Relaxed structures from a DFT study of P on Si's site in Si2ON2 (Cmc21)

They can include metastable forms and reference structures, such as a clean host or a free molecule. Learned potentials proposed many of the starting structures, and made any amorphous part.

A periodic cell (N32O16PSi31, charge +1), relaxed in r2SCAN:
80
Lattice="8.8846 -5.5009 0 -8.8846 -5.5009 0 0 -5.5009 -9.712" pbc="T T T"
O 0.081 -15.425 -9.502
O -4.42 -12.609 -9.451
O 0 -9.83 -9.476
O 4.42 -12.668 -9.434
N 2.42 -14.465 -8.989
N -2.418 -14.418 -8.956
N -1.931 -11.671 -8.958
N 1.943 -11.667 -8.959
N 6.923 -11.676 -8.968
N -6.909 -11.614 -8.981
N -2.488 -8.928 -8.961
N 2.472 -8.894 -8.957
Si -1.576 -11.816 -7.283
Si 1.569 -11.802 -7.284
Si -6.04 -9.075 -7.277
Si -2.879 -9.077 -7.296
Si 2.878 -9.061 -7.29
Si 6.039 -9.071 -7.29
Si -1.592 -6.331 -7.291
Si 1.561 -6.315 -7.273
O -4.467 -9.401 -7.11
O 4.455 -9.382 -7.09
O -0.006 -6.66 -7.111
O 0.001 -12.122 -7.032
N -2.488 -13.067 -6.53
N 2.485 -13.06 -6.541
N -6.968 -10.306 -6.531
N -1.972 -10.316 -6.526
N 1.962 -10.302 -6.525
N 6.945 -10.321 -6.532
N -2.51 -7.569 -6.536
N 2.498 -7.548 -6.538
Si -1.588 -10.167 -4.859
Si 1.561 -10.153 -4.859
Si -6.016 -7.402 -4.86
Si -2.873 -7.415 -4.86
Si 2.864 -7.403 -4.855
Si 6.011 -7.42 -4.861
Si -1.581 -4.666 -4.856
Si 1.558 -4.65 -4.849
O -0.012 -9.844 -4.62
O -4.446 -7.079 -4.622
O 4.437 -7.096 -4.616
O -0.011 -4.327 -4.605
N -1.95 -11.679 -4.103
N 1.954 -11.652 -4.082
N -6.392 -8.912 -4.105
N -2.508 -8.925 -4.104
N 2.471 -8.912 -4.086
N 6.371 -8.931 -4.104
N -1.942 -6.179 -4.107
N 1.94 -6.162 -4.105
Si -2.866 -9.065 -2.432
Si 2.877 -9.048 -2.427
Si -7.323 -6.338 -2.425
Si -1.574 -6.318 -2.435
Si 1.562 -6.305 -2.436
Si 7.299 -6.325 -2.435
Si -2.877 -3.576 -2.432
Si 2.879 -3.57 -2.437
O -0.006 -12.134 -2.163
O -4.438 -9.393 -2.173
O 4.43 -9.413 -2.172
O -0.002 -6.642 -2.177
N -1.926 -10.304 -1.682
N -6.374 -7.551 -1.676
N -2.493 -7.56 -1.676
N 2.488 -7.552 -1.677
N 6.364 -7.558 -1.68
N -1.949 -4.81 -1.678
N 1.95 -4.802 -1.677
N 1.954 -10.312 -1.596
Si -2.837 -7.414 -0.002
Si 2.847 -7.404 -0.014
P -7.285 -4.688 -0.003
Si -1.569 -4.663 -0.007
Si 1.566 -4.652 -0.008
Si 7.314 -4.686 -0.017
Si -2.879 -1.93 -0.004
Si 2.905 -1.919 -0.017

A periodic cell (N32O16PSi31, charge -1), relaxed in r2SCAN:
80
Lattice="8.8846 -5.5009 0 -8.8846 -5.5009 0 0 -5.5009 -9.712" pbc="T T T"
Si 7.267 -10.271 -9.685
Si -2.885 -7.485 -9.703
Si 2.911 -7.36 -9.661
O -4.351 -12.662 -9.505
O 0.017 -9.812 -9.486
O -0.003 -15.741 -9.363
O 4.435 -12.68 -9.418
N 2.287 -14.336 -9.016
N -1.881 -11.713 -8.962
N 1.957 -11.621 -8.959
N -2.492 -8.983 -8.96
N 2.569 -8.941 -8.959
N -2.427 -14.464 -8.939
N -6.802 -11.699 -8.903
N 6.857 -11.74 -8.92
Si -6.132 -9.105 -7.369
Si 1.588 -6.325 -7.364
Si -1.565 -11.838 -7.281
Si 1.594 -11.795 -7.285
Si -2.934 -9.114 -7.301
Si 6.045 -9.105 -7.274
Si 2.892 -9.049 -7.28
Si -1.564 -6.387 -7.269
O -4.527 -9.395 -7.185
O 0.014 -12.089 -7.022
O 4.471 -9.389 -7.028
O 0.001 -6.701 -7.044
N -2.445 -13.104 -6.519
N 2.472 -13.07 -6.539
N -2.021 -10.353 -6.519
N 6.942 -10.365 -6.519
N -7 -10.307 -6.531
N 1.988 -10.309 -6.51
N -2.519 -7.62 -6.522
N 2.489 -7.568 -6.505
Si -1.577 -10.191 -4.862
Si -2.884 -7.451 -4.853
Si -6.043 -7.397 -4.856
Si 2.884 -7.394 -4.872
Si 6.034 -7.445 -4.854
Si -1.568 -4.704 -4.853
Si 1.574 -4.649 -4.866
Si 1.589 -10.147 -4.843
O -0.005 -9.839 -4.659
O -4.452 -7.108 -4.621
O 4.47 -7.093 -4.623
O -0.007 -4.364 -4.574
N -1.922 -11.707 -4.094
N -2.5 -8.96 -4.094
N 6.384 -8.962 -4.1
N -6.41 -8.897 -4.093
N 2.51 -8.893 -4.105
N -1.946 -6.214 -4.101
N 1.999 -6.136 -4.106
N 1.964 -11.635 -4.045
Si -2.856 -9.096 -2.42
Si 2.885 -9.03 -2.442
Si 7.319 -6.362 -2.417
Si -1.53 -6.349 -2.438
Si 1.628 -6.26 -2.445
Si -2.873 -3.617 -2.428
Si 2.874 -3.498 -2.419
Si -7.311 -6.245 -2.331
O 0.003 -12.158 -2.157
O -4.436 -9.368 -2.192
O 4.436 -9.447 -2.185
O 0.055 -6.596 -2.233
N -1.967 -10.362 -1.654
N 1.815 -10.149 -1.683
N -2.407 -7.61 -1.673
N 6.377 -7.604 -1.668
N -6.342 -7.495 -1.655
N 2.605 -7.477 -1.708
N -1.938 -4.85 -1.674
N 1.961 -4.756 -1.675
P 0.994 -9.239 -0.403
Si -2.799 -7.46 -0.005
Si 2.86 -7.357 -0.004
Si -1.541 -4.695 -0.003
Si 1.604 -4.611 0

A periodic cell (N32O16PSi31, atomic moments summing to 0.6 μB), relaxed in r2SCAN:
80
Lattice="8.8846 -5.5009 0 -8.8846 -5.5009 0 0 -5.5009 -9.712" pbc="T T T"
Si -2.904 -12.881 -9.693
Si -1.561 -10.154 -9.701
Si -2.894 -7.426 -9.705
Si 7.291 -10.151 -9.603
O 4.391 -12.702 -9.512
O -4.477 -12.525 -9.462
O 0.019 -9.846 -9.482
O -0.078 -15.444 -8.978
N 2.4 -14.491 -9.008
N 1.944 -11.692 -8.992
N -7.016 -11.615 -9.045
N 2.487 -8.897 -8.996
N -2.552 -14.391 -8.935
N -1.956 -11.656 -8.942
N 6.822 -11.66 -8.917
N -2.474 -8.915 -8.94
Si -1.572 -11.808 -7.272
Si 1.576 -11.828 -7.316
Si -6.045 -9.106 -7.328
Si -2.88 -9.073 -7.277
Si 2.848 -9.05 -7.321
Si 5.992 -9.041 -7.255
Si -1.625 -6.312 -7.267
Si 1.51 -6.303 -7.34
O 0.003 -12.136 -7.052
O -4.464 -9.419 -7.11
O -0.047 -6.66 -7.065
O 4.415 -9.35 -7.027
N 2.502 -13.085 -6.578
N -6.963 -10.327 -6.555
N 1.945 -10.314 -6.574
N 2.461 -7.538 -6.583
N -2.487 -13.041 -6.503
N -1.954 -10.303 -6.505
N 6.891 -10.306 -6.504
N -2.522 -7.569 -6.505
Si 1.595 -10.184 -4.894
Si -6.008 -7.454 -4.9
Si 2.869 -7.419 -4.906
Si 1.57 -4.69 -4.879
Si -1.553 -10.144 -4.838
Si -2.867 -7.411 -4.832
Si 6.027 -7.375 -4.832
Si -1.578 -4.647 -4.848
O 0.03 -9.843 -4.622
O -4.448 -7.12 -4.609
O 4.438 -7.073 -4.641
O 0.004 -4.35 -4.622
N 1.947 -11.71 -4.162
N 2.541 -8.948 -4.155
N -1.946 -11.634 -4.053
N -6.36 -8.966 -4.136
N -2.447 -8.899 -4.059
N 6.433 -8.878 -4.086
N 1.927 -6.205 -4.13
N -1.972 -6.147 -4.085
Si 2.928 -9.091 -2.48
Si -7.236 -6.348 -2.478
Si 1.555 -6.348 -2.46
Si 2.914 -3.619 -2.461
Si -2.825 -9.062 -2.388
Si -1.591 -6.301 -2.417
Si 7.371 -6.272 -2.386
Si -2.803 -3.519 -2.419
O 0.065 -12.09 -2.185
O -4.397 -9.45 -2.196
O 4.506 -9.286 -2.198
O -0.019 -6.641 -2.194
N 2.181 -10.417 -1.696
N -6.356 -7.613 -1.718
N 2.444 -7.615 -1.713
N -2.523 -7.531 -1.651
N -1.929 -4.788 -1.66
N 1.971 -4.846 -1.703
N -1.845 -10.257 -1.6
N 6.456 -7.524 -1.643
P 1.411 -10.126 -0.082
Si 2.812 -7.465 -0.05
Si 1.588 -4.671 -0.035
Si 2.85 -1.877 -0.048

A periodic cell (N32O16PSi31, charge -1), relaxed in r2SCAN:
80
Lattice="8.8846 -5.5009 0 -8.8846 -5.5009 0 0 -5.5009 -9.712" pbc="T T T"
Si -2.951 -12.862 -9.69
Si -1.55 -10.151 -9.699
Si -2.887 -7.417 -9.704
O 4.391 -12.756 -9.546
O -4.521 -12.501 -9.478
Si 7.293 -10.121 -9.545
O 0.036 -9.886 -9.485
N 2.366 -14.518 -9.005
N -7.098 -11.66 -9.048
N 1.96 -11.73 -9.014
N 2.499 -8.925 -9.018
N -2.608 -14.369 -8.927
N -1.984 -11.643 -8.939
N 6.786 -11.644 -8.896
N -2.441 -8.901 -8.934
O -0.171 -15.399 -8.731
Si -6.055 -9.148 -7.357
Si 1.482 -6.329 -7.354
Si 1.586 -11.863 -7.341
Si -1.57 -11.801 -7.277
Si -2.881 -9.07 -7.28
Si 2.84 -9.066 -7.341
Si -1.637 -6.302 -7.256
Si 5.977 -9.026 -7.243
O 0.003 -12.14 -7.081
O -4.459 -9.437 -7.139
O 4.406 -9.338 -7.006
O -0.073 -6.675 -7.011
N 2.501 -13.125 -6.599
N -6.945 -10.37 -6.558
N 1.954 -10.347 -6.603
N 2.443 -7.565 -6.597
N -2.477 -13.029 -6.497
N -1.947 -10.296 -6.5
N 6.86 -10.3 -6.488
N -2.537 -7.568 -6.498
Si 1.62 -10.217 -4.917
Si -6.014 -7.5 -4.925
Si 2.884 -7.453 -4.928
Si 1.585 -4.736 -4.892
Si -1.531 -10.129 -4.835
Si -2.872 -7.41 -4.824
Si 6.049 -7.353 -4.822
Si -1.572 -4.643 -4.849
O 4.453 -7.071 -4.667
O 0.056 -9.837 -4.648
O -4.457 -7.154 -4.61
O 0.018 -4.391 -4.638
N 1.92 -11.77 -4.228
N -6.343 -9.016 -4.152
N 2.594 -8.989 -4.197
N 6.499 -8.844 -4.083
N 1.931 -6.251 -4.142
N -1.997 -6.131 -4.077
N -1.936 -11.606 -4.034
N -2.417 -8.885 -4.045
Si 2.982 -9.152 -2.508
Si 1.56 -6.405 -2.472
Si -7.167 -6.345 -2.514
Si 2.916 -3.658 -2.47
Si -2.813 -9.057 -2.371
Si -1.597 -6.295 -2.414
Si 7.425 -6.235 -2.365
Si -2.741 -3.475 -2.419
O 0.115 -12.044 -2.222
O -4.383 -9.471 -2.211
O 4.576 -9.16 -2.235
O -0.028 -6.658 -2.219
N 2.411 -10.525 -1.8
N -6.389 -7.677 -1.738
N 2.43 -7.677 -1.738
N 1.984 -4.901 -1.72
N -1.907 -4.774 -1.661
N -1.826 -10.233 -1.564
N -2.544 -7.512 -1.645
N 6.532 -7.499 -1.621
P 1.236 -10.11 -0.087
Si 2.803 -7.534 -0.075
Si 1.609 -4.707 -0.05
Si 2.8 -1.87 -0.073

A periodic cell (N32O16PSi31, charge -1), relaxed in r2SCAN:
80
Lattice="8.8846 -5.5009 0 -8.8846 -5.5009 0 0 -5.5009 -9.712" pbc="T T T"
Si -2.796 -12.968 -9.701
Si 2.818 -12.98 -9.68
Si 1.598 -10.187 -9.688
Si -2.859 -7.382 -9.699
Si 2.909 -7.422 -9.664
O -4.374 -12.721 -9.455
O 0.018 -9.863 -9.494
O 4.412 -12.715 -9.415
N 2.305 -14.491 -8.953
N -1.939 -11.672 -8.95
N 6.992 -11.634 -8.99
N -2.453 -8.908 -8.957
N -2.361 -14.453 -8.938
N -6.821 -11.685 -8.908
N 1.949 -11.7 -8.924
N 2.514 -8.961 -8.925
Si 1.571 -11.853 -7.258
Si -1.589 -11.831 -7.278
Si -6.082 -9.144 -7.303
Si -2.89 -9.074 -7.306
Si 2.901 -9.114 -7.261
Si 6.064 -9.11 -7.305
Si 1.61 -6.373 -7.298
Si -1.54 -6.335 -7.318
O -4.478 -9.391 -7.139
O 4.484 -9.433 -7.06
O 0.023 -6.691 -7.052
O -0.012 -12.121 -7.009
N -2.49 -13.092 -6.524
N 2.452 -13.128 -6.509
N -6.939 -10.374 -6.484
N 1.996 -10.367 -6.485
N -1.995 -10.328 -6.524
N 6.978 -10.338 -6.518
N -2.497 -7.569 -6.544
N 2.496 -7.627 -6.482
Si -1.588 -10.195 -4.858
Si 6.012 -7.454 -4.854
Si -2.868 -7.436 -4.867
Si 1.577 -10.212 -4.823
Si -6.028 -7.457 -4.838
Si 2.86 -7.468 -4.818
Si -1.568 -4.693 -4.843
Si 1.58 -4.707 -4.822
O -0.006 -9.895 -4.64
O -4.448 -7.125 -4.637
O 4.438 -7.149 -4.591
O 0.005 -4.374 -4.572
N -1.956 -11.707 -4.104
N -6.38 -8.961 -4.067
N 6.376 -8.96 -4.086
N -2.49 -8.942 -4.106
N -1.96 -6.197 -4.094
N 1.965 -6.209 -4.066
N 1.957 -11.709 -4.043
N 2.466 -8.966 -4.043
Si -2.82 -9.103 -2.417
Si 2.811 -9.123 -2.359
Si -7.327 -6.37 -2.361
Si 7.304 -6.355 -2.424
Si -1.576 -6.328 -2.422
Si 1.587 -6.336 -2.399
Si -2.915 -3.593 -2.411
Si 2.908 -3.593 -2.396
O 4.397 -9.452 -2.161
O -4.4 -9.421 -2.183
O 0.004 -6.575 -2.205
O -0.015 -1.256 -2.194
N -1.884 -10.342 -1.691
N -2.464 -7.587 -1.672
N 6.334 -7.57 -1.675
N -1.971 -4.823 -1.664
N 1.845 -10.343 -1.586
N -6.357 -7.591 -1.636
N 2.482 -7.592 -1.643
N 1.998 -4.842 -1.64
O -0.003 -8.878 -0.415
Si -1.256 -10.055 -0.062
P 1.119 -10.043 -0.015
Si -1.564 -4.667 0

A periodic cell (N64O32PSi63, charge +1), relaxed in r2SCAN:
160
Lattice="-8.8846 0 9.712 8.8846 0 9.712 -8.8846 11.0019 0" pbc="T T T"
N -6.415 7.596 0.755
Si -2.85 1.918 2.431
Si -1.574 4.669 2.428
Si -6.018 7.421 2.425
Si -7.32 10.174 2.445
O -8.884 9.832 2.622
O -4.448 7.101 2.659
N -1.929 0.672 3.183
N 1.926 0.679 3.184
N -2.496 3.427 3.187
N -6.946 6.185 3.176
N -6.378 8.945 3.169
Si -7.317 6.333 4.85
Si -1.574 0.82 4.862
Si 1.566 0.827 4.872
Si -6.019 3.579 4.859
Si -2.873 3.57 4.86
Si -1.577 6.321 4.855
Si -11.754 9.072 4.858
Si -6.011 9.084 4.855
O -0.003 1.153 5.107
O -4.447 3.889 5.109
O -8.888 6.653 5.099
O -4.44 9.407 5.094
N -6.401 2.065 5.631
N -2.51 2.055 5.612
N 2.505 2.064 5.608
N -6.945 4.822 5.607
N -1.946 4.811 5.61
N -6.385 7.572 5.602
N -2.501 7.564 5.607
N -10.823 10.31 5.61
N -6.945 10.317 5.61
Si -6.001 1.937 7.287
Si -2.868 1.912 7.287
Si 2.879 1.919 7.286
Si -7.322 4.681 7.274
Si -1.576 4.666 7.283
Si 1.569 4.662 7.282
Si -11.754 7.418 7.284
Si -6.013 7.424 7.278
Si -2.872 7.415 7.279
Si -10.454 10.167 7.284
Si -7.311 10.17 7.288
Si -1.578 10.166 7.28
O -4.449 1.576 7.547
O 4.452 1.587 7.532
O -8.886 4.339 7.529
O -0.004 4.337 7.529
O -4.443 7.093 7.526
O -8.883 9.844 7.53
N -1.939 0.677 8.038
N 1.948 0.679 8.037
N -6.396 3.429 8.037
N -2.516 3.428 8.036
N 2.509 3.431 8.038
N -10.827 6.178 8.036
N -6.939 6.179 8.035
N -1.946 6.177 8.036
N 1.938 6.18 8.034
N -11.387 8.93 8.038
N -6.382 8.93 8.038
N -2.498 8.928 8.036
N -6.93 0.676 8.122
P -7.285 0.8 9.713
Si -1.559 0.818 9.71
Si 1.581 0.824 9.712
Si 7.318 0.805 9.702
Si -11.735 3.574 9.712
Si -6.036 3.58 9.699
Si -2.873 3.558 9.713
Si 2.881 3.574 9.712
Si -10.455 6.327 9.709
Si -7.314 6.331 9.708
Si -1.581 6.32 9.709
Si 1.563 6.326 9.707
Si -14.875 9.069 9.698
Si -11.742 9.077 9.713
Si -6.012 9.076 9.712
Si -2.872 9.068 9.708
O -8.799 1.082 9.929
O 0.01 1.149 9.956
O -4.464 3.817 9.981
O 4.46 3.874 9.964
O -0.008 6.641 9.958
O -8.883 6.65 9.956
O -13.322 9.415 9.967
O -4.438 9.403 9.959
N -6.448 2.012 10.435
N -15.813 10.374 10.443
N -2.485 2.056 10.464
N 2.505 2.066 10.468
N 6.457 2.067 10.472
N -10.82 4.817 10.466
N -6.951 4.805 10.462
N -1.966 4.812 10.464
N 1.961 4.825 10.466
N -11.386 7.565 10.463
N -6.384 7.564 10.469
N -2.502 7.564 10.466
N -10.817 10.312 10.468
N -6.936 10.316 10.471
N -1.93 10.312 10.459
Si -2.868 1.913 12.13
Si 2.88 1.919 12.138
Si -7.319 4.672 12.14
Si -1.577 4.665 12.135
Si 1.572 4.668 12.137
Si -11.755 7.418 12.137
Si -6.015 7.422 12.144
Si -2.873 7.414 12.139
Si -10.454 10.168 12.142
Si -7.309 10.174 12.142
Si -1.581 10.163 12.141
Si -6.027 1.906 12.151
O -4.456 1.58 12.322
O 4.459 1.595 12.366
O -8.886 4.337 12.384
O -0.002 4.343 12.372
O -4.445 7.095 12.388
O -8.881 9.855 12.395
N -1.954 0.675 12.897
N 1.955 0.679 12.904
N -6.386 3.421 12.877
N -2.506 3.422 12.888
N 2.498 3.426 12.9
N -10.832 6.176 12.893
N -6.942 6.175 12.893
N -1.946 6.175 12.892
N -11.382 8.927 12.891
N -6.388 8.932 12.904
N -2.499 8.926 12.895
Si -1.578 0.823 14.567
Si 1.567 0.828 14.569
Si -6.014 3.574 14.564
Si -2.87 3.573 14.563
Si -7.318 6.326 14.566
Si -1.575 6.324 14.565
Si -11.753 9.072 14.563
Si -6.01 9.078 14.574
O -0.004 1.145 14.818
O -4.443 3.898 14.801
O -8.889 6.648 14.813
O -4.441 9.404 14.82
N -2.501 2.063 15.321
N -6.942 4.814 15.317
N -1.944 4.813 15.318
N -6.394 7.57 15.326
N -2.504 7.562 15.322
N -10.823 10.311 15.323
N -6.927 10.333 15.351
Si -2.866 1.925 16.993
Si -1.574 4.67 16.991
Si -6.012 7.409 16.991
Si -7.318 10.15 17.003
O -4.444 7.097 17.247
O -8.883 9.863 17.266
N -1.92 0.686 17.748
N -2.491 3.427 17.751
N -6.377 8.934 17.752

A periodic cell (N64O32PSi63, charge -1), relaxed in r2SCAN:
160
Lattice="-8.8846 0 9.712 8.8846 0 9.712 -8.8846 11.0019 0" pbc="T T T"
N -6.317 7.527 0.74
Si -7.3 10.17 2.349
Si -2.852 1.916 2.44
Si -1.559 4.674 2.429
Si -6.008 7.444 2.423
O -4.434 7.096 2.698
O -8.886 9.823 2.688
N -1.939 0.669 3.193
N 1.899 0.685 3.177
N -2.471 3.425 3.189
N -6.943 6.192 3.172
N -6.404 8.922 3.211
Si 1.57 0.83 4.841
Si -5.997 3.615 4.842
Si -7.308 6.359 4.84
Si -1.566 0.818 4.863
Si -2.854 3.576 4.859
Si -1.563 6.324 4.86
Si -11.76 9.069 4.865
Si -6.017 9.089 4.85
O -0.002 1.153 5.133
O -4.421 3.928 5.087
O -8.888 6.659 5.091
O -4.437 9.403 5.115
N -6.369 2.114 5.597
N -2.503 2.06 5.612
N 2.495 2.075 5.606
N -1.926 4.812 5.616
N -6.917 4.858 5.595
N -6.388 7.587 5.622
N -2.492 7.563 5.617
N -10.823 10.307 5.614
N -6.927 10.337 5.617
Si -2.873 1.907 7.285
Si 2.874 1.94 7.276
Si -5.997 1.974 7.27
Si -7.277 4.724 7.267
Si -1.56 4.664 7.288
Si 1.587 4.692 7.281
Si -11.758 7.415 7.287
Si -2.861 7.418 7.29
Si -6.005 7.454 7.285
Si -10.442 10.165 7.283
Si -7.298 10.197 7.281
Si -1.562 10.167 7.295
O -4.446 1.565 7.523
O 4.448 1.613 7.53
O 0.014 4.347 7.531
O -8.851 4.398 7.482
O -4.436 7.106 7.534
O -8.867 9.864 7.532
N -1.938 0.672 8.039
N 1.955 0.701 8.043
N -7.069 0.859 8.039
N -2.499 3.422 8.036
N 2.513 3.449 8.037
N -6.263 3.534 7.997
N -10.834 6.168 8.038
N -6.939 6.229 8.041
N -1.936 6.174 8.043
N 1.942 6.205 8.033
N -11.339 8.911 8.038
N -2.494 8.926 8.048
N -6.375 8.96 8.045
P -7.885 1.811 9.296
Si -1.558 0.818 9.711
Si 1.582 0.846 9.715
Si 7.268 0.765 9.739
Si -11.731 3.568 9.711
Si -2.849 3.564 9.714
Si 2.882 3.584 9.712
Si -5.991 3.653 9.704
Si -10.453 6.32 9.709
Si -1.554 6.32 9.717
Si 1.598 6.339 9.716
Si -7.31 6.376 9.711
Si -11.722 9.06 9.71
Si -6.027 9.104 9.721
Si -2.886 9.05 9.721
Si -14.888 9.124 9.764
O 4.463 3.888 9.949
O -8.886 6.666 9.945
O -13.273 9.353 9.927
O 0.01 1.169 9.951
O -4.417 3.875 10.006
O 0.014 6.649 9.964
O -4.452 9.392 9.957
O -8.886 0.83 10.065
N -6.563 2.165 10.395
N -2.482 2.057 10.459
N 2.513 2.076 10.473
N 6.416 2.062 10.478
N -10.817 4.812 10.469
N -1.924 4.805 10.464
N 1.942 4.81 10.459
N -6.9 4.893 10.467
N -2.506 7.544 10.472
N -11.359 7.554 10.479
N -6.408 7.614 10.489
N -15.733 10.282 10.51
N -10.795 10.308 10.464
N -6.941 10.345 10.483
N -2.016 10.293 10.505
Si -6.113 1.884 12.042
Si -2.92 1.906 12.116
Si 2.879 1.936 12.149
Si -7.29 4.693 12.133
Si -1.574 4.651 12.141
Si 1.574 4.685 12.133
Si -11.753 7.418 12.145
Si -2.875 7.413 12.148
Si -10.464 10.176 12.145
O -4.508 1.602 12.241
Si -6.027 7.456 12.161
Si -1.557 10.149 12.158
Si -7.311 10.201 12.16
O 4.454 1.608 12.384
O 0.002 4.34 12.39
O -8.867 4.363 12.36
O -4.454 7.113 12.386
O -8.886 9.888 12.411
N -1.996 0.674 12.902
N 1.954 0.702 12.918
N -6.395 3.421 12.864
N -2.516 3.41 12.886
N 2.517 3.455 12.884
N -10.822 6.177 12.901
N -6.937 6.201 12.907
N -1.955 6.162 12.893
N -11.371 8.925 12.903
N -2.504 8.916 12.908
N -6.394 8.963 12.931
Si -6.022 3.57 14.537
Si -1.579 0.825 14.566
Si 1.579 0.855 14.598
Si -2.875 3.57 14.562
Si -7.301 6.342 14.582
Si -1.574 6.323 14.564
Si -11.753 9.076 14.575
Si -6.029 9.118 14.616
O -0.007 1.17 14.793
O -4.447 3.896 14.795
O -8.879 6.657 14.821
O -4.442 9.415 14.83
N -2.503 2.064 15.327
N -6.93 4.823 15.315
N -1.942 4.809 15.315
N -6.397 7.595 15.34
N -2.507 7.554 15.323
N -10.818 10.315 15.331
N -6.924 10.374 15.396
Si -2.861 1.921 17.001
Si -1.551 4.669 16.987
Si -6.022 7.477 17.02
Si -7.309 10.263 17.109
O -4.448 7.116 17.242
O -8.881 9.866 17.27
N -1.952 0.672 17.769
N -2.464 3.423 17.753
N -6.359 8.987 17.771

A periodic cell (N64O32PSi63, atomic moments summing to 0.6 μB), relaxed in r2SCAN:
160
Lattice="-8.8846 0 9.712 8.8846 0 9.712 -8.8846 11.0019 0" pbc="T T T"
Si -2.888 3.593 0.015
N -6.419 7.609 0.738
Si -1.578 4.68 2.435
Si -6.032 7.443 2.408
Si -7.358 10.196 2.393
Si -2.889 1.933 2.452
O -4.459 7.119 2.66
O -8.911 9.826 2.666
N -6.401 8.961 3.145
N -1.97 0.679 3.199
N 1.931 0.673 3.178
N -2.503 3.443 3.193
N -6.95 6.192 3.166
Si -6.012 3.57 4.843
Si -7.312 6.325 4.843
Si -6.019 9.083 4.828
Si -1.571 0.83 4.861
Si 1.574 0.816 4.853
Si -2.866 3.591 4.865
Si -1.572 6.34 4.858
Si -11.758 9.079 4.868
O 0.005 1.147 5.099
O -4.443 3.904 5.1
O -8.883 6.648 5.1
O -4.447 9.413 5.087
N -6.363 2.048 5.588
N 2.518 2.048 5.602
N -2.469 2.088 5.615
N -6.946 4.808 5.593
N -1.947 4.835 5.619
N -6.377 7.566 5.587
N -2.488 7.585 5.617
N -10.836 10.326 5.619
N -6.95 10.306 5.602
Si -5.963 1.897 7.257
Si -2.82 1.944 7.287
Si 2.896 1.904 7.278
Si -7.315 4.654 7.266
Si -1.562 4.689 7.289
Si 1.581 4.655 7.271
Si -11.751 7.425 7.291
Si -6.013 7.414 7.266
Si -2.86 7.441 7.287
Si -10.46 10.174 7.29
Si -7.316 10.164 7.276
Si -1.538 10.194 7.318
O 4.471 1.574 7.541
O -4.388 1.658 7.517
O -8.888 4.346 7.524
O 0.008 4.347 7.521
O -4.436 7.116 7.522
O -8.888 9.842 7.528
N -6.729 0.579 8.029
N -1.924 0.686 8.044
N 1.955 0.67 8.03
N -6.406 3.393 8.015
N 2.512 3.417 8.027
N -10.822 6.19 8.047
N -6.932 6.163 8.022
N -1.942 6.195 8.043
N 1.946 6.164 8.028
N -11.401 8.942 8.046
N -6.401 8.915 8.026
N -2.47 3.447 8.054
N -2.48 8.948 8.052
Si -1.563 0.829 9.718
Si 1.58 0.819 9.703
P -7.455 0.891 9.659
Si -6.045 3.539 9.685
Si -2.877 3.57 9.718
Si 2.865 3.581 9.704
Si -10.463 6.338 9.721
Si -7.316 6.308 9.695
Si -1.584 6.327 9.719
Si 1.565 6.337 9.697
Si -14.921 9.117 9.677
Si -11.776 9.093 9.718
Si -6.034 9.059 9.699
Si -2.891 9.069 9.719
Si 7.3 0.83 9.809
O -4.468 3.827 9.95
O -4.465 9.381 9.938
O 0.011 1.148 9.958
O 4.428 3.931 9.961
O -8.885 6.645 9.954
O -0.009 6.645 9.954
O -13.352 9.436 9.963
O -8.957 1.073 10.437
N -6.441 2.01 10.439
N -6.954 4.789 10.447
N -15.893 10.394 10.396
N -2.481 2.07 10.477
N 2.505 2.065 10.456
N 6.336 2.082 10.486
N -10.839 4.83 10.477
N -1.976 4.824 10.479
N 1.937 4.826 10.455
N -6.392 7.546 10.453
N -11.394 7.582 10.471
N -2.508 7.564 10.473
N -10.837 10.325 10.474
N -6.949 10.306 10.456
N -2.009 10.312 10.493
Si -6.03 1.893 12.124
Si -2.872 1.918 12.144
Si 2.859 1.924 12.133
Si -7.318 4.655 12.125
Si -1.586 4.67 12.147
Si 1.564 4.679 12.128
Si -11.765 7.435 12.146
Si -6.019 7.407 12.125
Si -2.878 7.418 12.147
Si -10.461 10.176 12.147
Si -7.316 10.164 12.129
Si -1.6 10.17 12.153
O -4.451 1.584 12.346
O 4.426 1.605 12.41
O -8.891 4.347 12.384
O -0.009 4.35 12.372
O -4.449 7.081 12.38
O -8.889 9.845 12.384
N -1.949 0.68 12.912
N 1.936 0.675 12.877
N -6.387 3.411 12.874
N -2.503 3.424 12.908
N 2.489 3.436 12.883
N -10.839 6.192 12.899
N -6.943 6.163 12.878
N -1.95 6.18 12.903
N -11.385 8.941 12.909
N -6.386 8.919 12.875
N -2.515 8.925 12.909
Si -6.013 9.055 14.548
Si -1.565 0.834 14.583
Si 1.579 0.813 14.554
Si -6.012 3.559 14.552
Si -2.866 3.573 14.583
Si -7.31 6.309 14.553
Si -1.574 6.33 14.574
Si -11.752 9.097 14.584
O 0.011 1.152 14.814
O -4.443 3.887 14.809
O -8.879 6.649 14.804
O -4.448 9.395 14.817
N -6.943 4.797 15.307
N -1.951 4.823 15.333
N -6.372 7.542 15.304
N -2.49 7.573 15.334
N -6.95 10.292 15.287
N -2.477 2.073 15.354
N -10.826 10.336 15.357
Si -2.837 1.922 17.033
Si -1.575 4.679 17.005
Si -6.003 7.389 16.979
Si -7.262 10.149 16.969
O -4.433 7.07 17.235
O -8.844 9.887 17.256
N -6.378 8.891 17.725
N -1.862 0.714 17.813
N -2.503 3.445 17.77
